Relaxed structures: IrNiGe2

Films of IrNiGe2 were cut with (010) or (110) faces. Each has the bulk's composition, and bare surfaces. Indices refer to the conventional cell of the ordered crystal (Pmc21). The in-plane lattice was held at the bulk's, and all atoms relaxed.

The (010) surface of IrNiGe2 (Pmc21), 11.9 Å film, relaxed in r2SCAN:
16
Lattice="5.4543 0 0 0 3.5277 0 0 0 24.2457" pbc="T T F"
Ir 2.905 1.764 6.778
Ge 4.447 0 7.141
Ge 1.032 1.764 8.192
Ni 2.722 0 8.817
Ni 5.422 0 9.382
Ge 3.73 1.764 10.063
Ge 1.676 0 11.034
Ir 5.445 1.764 11.788
Ir 2.718 1.764 12.458
Ge 4.403 0 13.212
Ge 1.003 1.764 14.183
Ni 2.695 0 14.864
Ni 5.449 0 15.429
Ge 3.759 1.764 16.054
Ge 1.72 0 17.105
Ir 0.178 1.764 17.468

The (010) surface of IrNiGe2 (Pmc21), 11.9 Å film, relaxed in PBEsol:
16
Lattice="5.4384 0 0 0 3.5208 0 0 0 24.2457" pbc="T T F"
Ir 2.904 1.76 6.842
Ge 4.46 0 7.181
Ge 1.015 1.76 8.25
Ni 2.697 0 8.831
Ni 5.386 0 9.437
Ge 3.713 1.76 10.059
Ge 1.685 0 11.046
Ir 0.002 1.76 11.775
Ir 2.722 1.76 12.471
Ge 4.404 0 13.2
Ge 0.993 1.76 14.187
Ni 2.667 0 14.809
Ni 5.416 0 15.415
Ge 3.734 1.76 15.995
Ge 1.741 0 17.065
Ir 0.185 1.76 17.404

The (110) surface of IrNiGe2 (Pmc21), 9.1 Å film, relaxed in r2SCAN:
24
Lattice="5.4543 0 0 0 6.9779 0 0 0 21.1641" pbc="T T F"
Ge 3.735 0.138 6.721
Ge 4.494 3.533 6.711
Ni 2.784 2.154 7.547
Ir 0.059 5.635 7.456
Ir 2.775 5.012 7.638
Ni 5.367 1.568 7.787
Ge 1.697 0.194 8.451
Ge 1.074 3.513 8.51
Ge 3.785 1.915 9.63
Ge 4.378 5.287 9.576
Ir 0.009 0.377 10.475
Ni 2.732 3.866 10.485
Ni 0.005 3.345 10.68
Ir 2.736 6.834 10.69
Ge 1.058 5.296 11.534
Ge 1.651 1.924 11.588
Ge 4.424 0.04 12.713
Ge 3.801 3.698 12.655
Ni 2.639 5.643 13.377
Ir 0.047 2.199 13.526
Ni 0.056 5.057 13.617
Ir 2.787 1.576 13.708
Ge 1.007 0.095 14.444
Ge 1.767 3.678 14.453

The (110) surface of IrNiGe2 (Pmc21), 9.1 Å film, relaxed in PBEsol:
24
Lattice="5.4384 0 0 0 6.9262 0 0 0 21.1641" pbc="T T F"
Ge 3.718 0.125 6.723
Ge 4.48 3.492 6.703
Ni 2.758 2.141 7.535
Ir 0.069 5.582 7.458
Ir 2.767 4.961 7.678
Ni 5.347 1.532 7.785
Ge 1.693 0.192 8.469
Ge 1.055 3.466 8.548
Ge 3.776 1.91 9.61
Ge 4.396 5.237 9.588
Ni 2.707 3.854 10.448
Ir 0.024 0.388 10.471
Ni 5.426 3.304 10.716
Ir 2.744 6.77 10.693
Ge 1.676 1.921 11.576
Ge 1.057 5.247 11.554
Ge 3.774 3.692 12.616
Ge 4.412 0.04 12.695
Ni 2.628 5.626 13.38
Ir 0.048 2.197 13.486
Ni 0.039 5.017 13.629
Ir 2.789 1.576 13.706
Ge 0.999 0.106 14.441
Ge 1.761 3.666 14.461
